Relaxed structures: CaB2NbO6

One point defect at a time was put into CaB2NbO6: B interstitial; Li interstitial. The perfect cell has 40 atoms. Its lattice was held, and the atoms relaxed.

A neutral B interstitial in CaB2NbO6 (R-3), 40-atom cell, relaxed in r2SCAN:
41
Lattice="0 -5.6305 -5.3473 -4.8761 2.8152 -5.3473 4.8761 2.8152 -5.3473" pbc="T T T"
Nb -0.006 2.771 -13.234
O -1.372 -0.218 -12.373
B -0.018 -0.057 -12.254
O 0.856 -1.089 -12.17
O 0.48 1.246 -12.086
Ca -2.531 1.042 -10.872
Ca 0.007 -2.731 -10.848
Ca 4.786 -2.792 -10.617
O 2.015 -2.626 -9.46
O -1.15 -1.184 -9.429
B 2.466 -1.357 -9.285
O 1.624 -0.267 -9.259
O -0.509 1.546 -9.258
B -2.486 -1.394 -9.173
O 3.826 -1.146 -9.159
B -0.027 2.856 -9.176
O -0.86 3.932 -9.196
O -3.055 -2.625 -9.058
O 1.355 3.015 -9.145
O -3.28 -0.276 -9.045
Nb -0.048 -0.02 -8.097
Nb -2.291 -4.199 -7.978
O 0.349 -1.65 -7.194
B -0.083 -3.081 -7.056
O -1.656 0.299 -6.886
O -1.961 2.676 -6.889
O 3.193 0.224 -6.79
O 1.001 1.147 -6.827
B 2.365 1.32 -6.821
B -2.466 1.416 -6.824
O 2.89 2.58 -6.829
O -3.836 1.221 -6.678
O -1.432 -3.066 -6.501
O 1.021 -3.769 -6.376
Ca -2.334 -1.297 -5.238
O -1.055 1.313 -4.235
O 1.724 -0.14 -4.09
O -0.377 -1.247 -3.713
B 0.484 -0.179 -3.55
B -0.119 1.392 -3.129
Nb 2.148 1.38 -2.763

A neutral B interstitial in CaB2NbO6 (R-3), 40-atom cell, relaxed in PBEsol:
41
Lattice="0 -5.6298 -5.2967 -4.8755 2.8149 -5.2967 4.8755 2.8149 -5.2967" pbc="T T T"
Nb -0.006 2.776 -13.106
O -1.376 -0.218 -12.263
O 0.856 -1.098 -12.051
B -0.017 -0.058 -12.139
O 0.484 1.245 -11.966
Ca -2.536 1.033 -10.776
Ca 0.01 -2.74 -10.732
Ca 4.795 -2.783 -10.524
O 2.005 -2.624 -9.364
O -1.146 -1.18 -9.35
B 2.468 -1.354 -9.197
O 1.627 -0.255 -9.167
O -0.511 1.546 -9.176
B -2.485 -1.397 -9.09
O 3.832 -1.149 -9.075
B -0.032 2.86 -9.093
O 1.354 3.021 -9.061
O -0.867 3.941 -9.117
O -3.056 -2.632 -8.976
O -3.284 -0.277 -8.961
Nb -0.049 -0.019 -8.023
Nb -2.295 -4.2 -7.895
O 0.333 -1.654 -7.135
B -0.088 -3.087 -6.999
O -1.653 0.303 -6.824
O 0.997 1.144 -6.756
B 2.366 1.316 -6.752
B -2.462 1.426 -6.762
O 2.894 2.58 -6.763
O -1.95 2.688 -6.822
O 3.196 0.217 -6.718
O -3.836 1.232 -6.618
O -1.439 -3.069 -6.43
O 1.028 -3.764 -6.312
Ca -2.331 -1.292 -5.184
O -1.068 1.299 -4.199
O 1.739 -0.155 -4.046
O -0.38 -1.246 -3.678
B 0.491 -0.18 -3.508
B -0.118 1.391 -3.103
Nb 2.152 1.38 -2.741

A neutral Li interstitial in CaB2NbO6 (R-3), 40-atom cell, relaxed in r2SCAN:
{"group": "R3", "cell": {"a": 9.752, "c": 16.042}, "sites": [["B", "3a", 0, 0, 0.2314], ["B", "3a", 0, 0, 0.7598], ["B", "9b", 0.167, 0.8284, 0.0904], ["B", "9b", 0.1675, 0.8269, 0.5767], ["Ca", "3a", 0, 0, 0.0047], ["Ca", "9b", 0.1712, 0.8272, 0.3334], ["Li", "3a", 0, 0, 0.3568], ["Nb", "3a", 0, 0, 0.5114], ["Nb", "9b", 0.0024, 0.497, 0.5005], ["O", "9b", 0.0138, 0.369, 0.7566], ["O", "9b", 0.0153, 0.8675, 0.7581], ["O", "9b", 0.0177, 0.8103, 0.0915], ["O", "9b", 0.0325, 0.6809, 0.5764], ["O", "9b", 0.0393, 0.1927, 0.5782], ["O", "9b", 0.1434, 0.0065, 0.2404], ["O", "9b", 0.1571, 0.4725, 0.5782], ["O", "9b", 0.1774, 0.1462, 0.4191]]}

A neutral Li interstitial in CaB2NbO6 (R-3), 40-atom cell, relaxed in PBEsol:
{"group": "R3", "cell": {"a": 9.751, "c": 15.89}, "sites": [["B", "3a", 0, 0, 0.2303], ["B", "3a", 0, 0, 0.7599], ["B", "9b", 0.1671, 0.8275, 0.0908], ["B", "9b", 0.1677, 0.8265, 0.5765], ["Ca", "3a", 0, 0, 0.005], ["Ca", "9b", 0.171, 0.8269, 0.3332], ["Li", "3a", 0, 0, 0.3567], ["Nb", "3a", 0, 0, 0.512], ["Nb", "9b", 0.0023, 0.4964, 0.5005], ["O", "9b", 0.0125, 0.3683, 0.7569], ["O", "9b", 0.0159, 0.8674, 0.7582], ["O", "9b", 0.0174, 0.81, 0.092], ["O", "9b", 0.0319, 0.6803, 0.5758], ["O", "9b", 0.0391, 0.1929, 0.5779], ["O", "9b", 0.1438, 0.0064, 0.2398], ["O", "9b", 0.1575, 0.4737, 0.5784], ["O", "9b", 0.1762, 0.1469, 0.4195]]}
